Relaxed structures: WSi3C4

In WSi3C4, every Si atom was replaced by Ti, V, Zr or Ta. Each began in the structure of WSi3C4, and the atoms and the lattice relaxed within its symmetry.

WSi3C4 (Amm2), relaxed in LDA (VASP):
{"group": "Amm2", "cell": {"a": 3.066, "b": 6.322, "c": 9.054}, "sites": [["C", "2a", 0, 0, 0.4898], ["C", "2a", 0, 0, 0.9968], ["C", "4e", 0.5, 0.2323, 0.2547], ["Si", "2b", 0.5, 0, 0.1223], ["Si", "4d", 0, 0.2496, 0.8731], ["W", "2b", 0.5, 0, 0.6355]]}

WSi3C4 (Amm2), relaxed in r2SCAN+SOC (our DFT code):
{"group": "Amm2", "cell": {"a": 3.072, "b": 6.348, "c": 9.119}, "sites": [["C", "2a", 0, 0, 0.4897], ["C", "2a", 0, 0, 0.9949], ["C", "4e", 0.5, 0.2297, 0.2543], ["Si", "2b", 0.5, 0, 0.1207], ["Si", "4d", 0, 0.2456, 0.3725], ["W", "2b", 0.5, 0, 0.6412]]}

WSi3C4 (Amm2), relaxed in TM (VASP):
{"group": "Amm2", "cell": {"a": 3.064, "b": 6.323, "c": 9.086}, "sites": [["C", "2a", 0, 0, 0.4898], ["C", "2a", 0, 0, 0.9951], ["C", "4e", 0.5, 0.2291, 0.2547], ["Si", "2b", 0.5, 0, 0.1206], ["Si", "4d", 0, 0.2479, 0.3727], ["W", "2b", 0.5, 0, 0.6398]]}

WTi3C4 (Amm2), relaxed in PBEsol (our DFT code):
{"group": "Amm2", "cell": {"a": 3.306, "b": 6.599, "c": 9.377}, "sites": [["C", "2a", 0, 0, 0.5058], ["C", "2a", 0, 0, 0.9998], ["C", "4e", 0.5, 0.2439, 0.747], ["Ti", "2b", 0.5, 0, 0.1224], ["Ti", "4d", 0, 0.2453, 0.8755], ["W", "2b", 0.5, 0, 0.6269]]}

WTi3C4 (Amm2), relaxed in r2SCAN+SOC (our DFT code):
{"group": "Amm2", "cell": {"a": 3.324, "b": 6.64, "c": 9.433}, "sites": [["C", "2a", 0, 0, 0.5064], ["C", "2a", 0, 0, 0.9999], ["C", "4e", 0.5, 0.2432, 0.7466], ["Ti", "2b", 0.5, 0, 0.1223], ["Ti", "4d", 0, 0.2447, 0.8755], ["W", "2b", 0.5, 0, 0.6272]]}

WTi3C4 (Amm2), relaxed in TM (VASP):
{"group": "Amm2", "cell": {"a": 3.323, "b": 6.631, "c": 9.425}, "sites": [["C", "2a", 0, 0, 0], ["C", "2a", 0, 0, 0.5061], ["C", "4e", 0.5, 0.2432, 0.7467], ["Ti", "2b", 0.5, 0, 0.1224], ["Ti", "4d", 0, 0.2451, 0.8755], ["W", "2b", 0.5, 0, 0.6271]]}

WTi3C4 (Amm2), relaxed in HSE06 (our DFT code):
{"group": "Amm2", "cell": {"a": 3.311, "b": 6.61, "c": 9.393}, "sites": [["C", "2a", 0, 0, 0], ["C", "2a", 0, 0, 0.5056], ["C", "4e", 0.5, 0.2437, 0.7469], ["Ti", "2b", 0.5, 0, 0.1221], ["Ti", "4d", 0, 0.2443, 0.8754], ["W", "2b", 0.5, 0, 0.6276]]}

WV3C4 (Amm2), relaxed in PBEsol (our DFT code):
{"group": "Amm2", "cell": {"a": 3.188, "b": 6.402, "c": 9.026}, "sites": [["C", "2a", 0, 0, 0.0021], ["C", "2a", 0, 0, 0.4938], ["C", "4e", 0.5, 0.2419, 0.2516], ["V", "2b", 0.5, 0, 0.1226], ["V", "4d", 0, 0.2443, 0.8749], ["W", "2b", 0.5, 0, 0.6285]]}

WV3C4 (Amm2), relaxed in r2SCAN+SOC (our DFT code):
{"group": "Amm2", "cell": {"a": 3.205, "b": 6.435, "c": 9.079}, "sites": [["C", "2a", 0, 0, 0.002], ["C", "2a", 0, 0, 0.4947], ["C", "4e", 0.5, 0.2433, 0.2512], ["V", "2b", 0.5, 0, 0.1229], ["V", "4d", 0, 0.2446, 0.875], ["W", "2b", 0.5, 0, 0.6281]]}

WV3C4 (Amm2), relaxed in HSE06 (our DFT code):
{"group": "Amm2", "cell": {"a": 3.183, "b": 6.404, "c": 9.011}, "sites": [["C", "2a", 0, 0, 0.0022], ["C", "2a", 0, 0, 0.4935], ["C", "4e", 0.5, 0.2414, 0.2517], ["V", "2b", 0.5, 0, 0.1226], ["V", "4d", 0, 0.245, 0.8747], ["W", "2b", 0.5, 0, 0.6288]]}

WZr3C4 (Amm2), relaxed in PBEsol (our DFT code):
{"group": "Amm2", "cell": {"a": 3.495, "b": 6.974, "c": 9.917}, "sites": [["C", "2a", 0, 0, 0.5196], ["C", "2a", 0, 0, 0.9974], ["C", "4e", 0.5, 0.2294, 0.7418], ["W", "2b", 0.5, 0, 0.6248], ["Zr", "2b", 0.5, 0, 0.1237], ["Zr", "4d", 0, 0.2498, 0.8755]]}

WZr3C4 (Amm2), relaxed in r2SCAN+SOC (our DFT code):
{"group": "Amm2", "cell": {"a": 3.517, "b": 7.026, "c": 9.991}, "sites": [["C", "2a", 0, 0, 0.5198], ["C", "2a", 0, 0, 0.9976], ["C", "4e", 0.5, 0.2289, 0.7415], ["W", "2b", 0.5, 0, 0.6254], ["Zr", "2b", 0.5, 0, 0.1234], ["Zr", "4d", 0, 0.2487, 0.8754]]}

WZr3C4 (Amm2), relaxed in TM (VASP):
{"group": "Amm2", "cell": {"a": 3.508, "b": 7.0, "c": 9.954}, "sites": [["C", "2a", 0, 0, 0.5196], ["C", "2a", 0, 0, 0.9975], ["C", "4e", 0.5, 0.2289, 0.7417], ["W", "2b", 0.5, 0, 0.625], ["Zr", "2b", 0.5, 0, 0.1236], ["Zr", "4d", 0, 0.2495, 0.8754]]}

WZr3C4 (Amm2), relaxed in HSE06 (our DFT code):
{"group": "Amm2", "cell": {"a": 3.504, "b": 6.998, "c": 9.959}, "sites": [["C", "2a", 0, 0, 0.5193], ["C", "2a", 0, 0, 0.9979], ["C", "4e", 0.5, 0.229, 0.7415], ["W", "2b", 0.5, 0, 0.6258], ["Zr", "2b", 0.5, 0, 0.123], ["Zr", "4d", 0, 0.2477, 0.8755]]}

WTa3C4 (Amm2), relaxed in PBEsol (our DFT code):
{"group": "Amm2", "cell": {"a": 3.37, "b": 6.714, "c": 9.515}, "sites": [["C", "2a", 0, 0, 0.5069], ["C", "2a", 0, 0, 0.9991], ["C", "4e", 0.5, 0.2438, 0.7474], ["Ta", "2b", 0.5, 0, 0.1244], ["Ta", "4d", 0, 0.249, 0.3751], ["W", "2b", 0.5, 0, 0.6248]]}

WTa3C4 (Amm2), relaxed in LDA (VASP):
{"group": "Amm2", "cell": {"a": 3.358, "b": 6.691, "c": 9.482}, "sites": [["C", "2a", 0, 0, 0.5063], ["C", "2a", 0, 0, 0.9991], ["C", "4e", 0.5, 0.2444, 0.7476], ["Ta", "2b", 0.5, 0, 0.1244], ["Ta", "4d", 0, 0.2491, 0.375], ["W", "2b", 0.5, 0, 0.6248]]}

WTa3C4 (Amm2), relaxed in r2SCAN+SOC (our DFT code):
{"group": "Amm2", "cell": {"a": 3.384, "b": 6.745, "c": 9.546}, "sites": [["C", "2a", 0, 0, 0.5068], ["C", "2a", 0, 0, 0.9992], ["C", "4e", 0.5, 0.244, 0.7473], ["Ta", "2b", 0.5, 0, 0.1244], ["Ta", "4d", 0, 0.2493, 0.3751], ["W", "2b", 0.5, 0, 0.6248]]}

WTa3C4 (Amm2), relaxed in TM (VASP):
{"group": "Amm2", "cell": {"a": 3.375, "b": 6.725, "c": 9.538}, "sites": [["C", "2a", 0, 0, 0.5067], ["C", "2a", 0, 0, 0.9991], ["C", "4e", 0.5, 0.2441, 0.7475], ["Ta", "2b", 0.5, 0, 0.1243], ["Ta", "4d", 0, 0.249, 0.375], ["W", "2b", 0.5, 0, 0.6248]]}

WTa3C4 (Amm2), relaxed in HSE06 (our DFT code):
{"group": "Amm2", "cell": {"a": 3.376, "b": 6.726, "c": 9.532}, "sites": [["C", "2a", 0, 0, 0.5072], ["C", "2a", 0, 0, 0.9993], ["C", "4e", 0.5, 0.2439, 0.7473], ["Ta", "2b", 0.5, 0, 0.124], ["Ta", "4d", 0, 0.2495, 0.3749], ["W", "2b", 0.5, 0, 0.625]]}

WV3C4 (Amm2), held on the lattice of WSi3C4, relaxed in r2SCAN (our DFT code):
{"group": "Amm2", "cell": {"a": 3.069, "b": 6.348, "c": 9.129}, "sites": [["C", "2a", 0, 0, 0.0011], ["C", "2a", 0, 0, 0.4914], ["C", "4e", 0.5, 0.2412, 0.2504], ["V", "2b", 0.5, 0, 0.1241], ["V", "4d", 0, 0.2442, 0.8761], ["W", "2b", 0.5, 0, 0.6302]]}

WV3C4 (Amm2), held on the lattice of WSi3C4, relaxed in PBEsol (our DFT code):
{"group": "Amm2", "cell": {"a": 3.08, "b": 6.345, "c": 9.071}, "sites": [["C", "2a", 0, 0, 0.0013], ["C", "2a", 0, 0, 0.491], ["C", "4e", 0.5, 0.2404, 0.2508], ["V", "2b", 0.5, 0, 0.1238], ["V", "4d", 0, 0.2438, 0.876], ["W", "2b", 0.5, 0, 0.6301]]}

WV3C4 (Amm2), held on the lattice of WSi3C4, relaxed in r2SCAN+SOC (our DFT code):
{"group": "Amm2", "cell": {"a": 3.072, "b": 6.348, "c": 9.119}, "sites": [["C", "2a", 0, 0, 0.0012], ["C", "2a", 0, 0, 0.4915], ["C", "4e", 0.5, 0.2413, 0.2505], ["V", "2b", 0.5, 0, 0.1241], ["V", "4d", 0, 0.2442, 0.8761], ["W", "2b", 0.5, 0, 0.63]]}

WV3C4 (Amm2), held on the lattice of WSi3C4, relaxed in TM (VASP):
{"group": "Amm2", "cell": {"a": 3.065, "b": 6.324, "c": 9.084}, "sites": [["C", "2a", 0, 0, 0.0017], ["C", "2a", 0, 0, 0.4901], ["C", "4e", 0.5, 0.2404, 0.2506], ["V", "2b", 0.5, 0, 0.1236], ["V", "4d", 0, 0.2429, 0.8768], ["W", "2b", 0.5, 0, 0.6299]]}

WV3C4 (Amm2), held on the lattice of WSi3C4, relaxed in HSE06 (our DFT code):
{"group": "Amm2", "cell": {"a": 3.06, "b": 6.335, "c": 9.108}, "sites": [["C", "2a", 0, 0, 0.0016], ["C", "2a", 0, 0, 0.4906], ["C", "4e", 0.5, 0.2403, 0.2509], ["V", "2b", 0.5, 0, 0.124], ["V", "4d", 0, 0.2446, 0.8759], ["W", "2b", 0.5, 0, 0.6303]]}
